Relaxed structures: Mn3Pt

Films of Mn3Pt with (0001) faces were cut to different thicknesses. Each has the bulk's composition, and bare surfaces. The in-plane lattice was held at the bulk's, and all atoms relaxed.

The (0001) surface of Mn3Pt (P63/mmc), 4.0 Å film, relaxed in LDA (doubtful):
8
Lattice="5.115 0 0 -2.5575 4.4297 0 0 0 14.9819" pbc="T T F"
Pt 2.558 1.477 6.51
Mn 0 1.312 6.594
Mn -1.421 3.774 6.594
Mn 1.421 3.774 6.594
Mn 1.136 0.656 8.388
Mn 3.979 0.656 8.388
Mn 2.558 3.118 8.388
Pt 0 2.953 8.472

The (0001) surface of Mn3Pt (P63/mmc), 5.9 Å film, relaxed in LDA (doubtful):
12
Lattice="5.115 0 0 -2.5575 4.4297 0 0 0 16.9638" pbc="T T F"
Pt 2.558 1.477 6.532
Mn 0 1.278 6.559
Mn -1.451 3.791 6.559
Mn 1.451 3.791 6.559
Mn 1.166 0.673 8.482
Mn 3.949 0.673 8.482
Pt 0 2.953 8.482
Mn 2.558 3.084 8.482
Mn 0 1.278 10.405
Pt 2.558 1.477 10.432
Mn -1.451 3.791 10.405
Mn 1.451 3.791 10.405
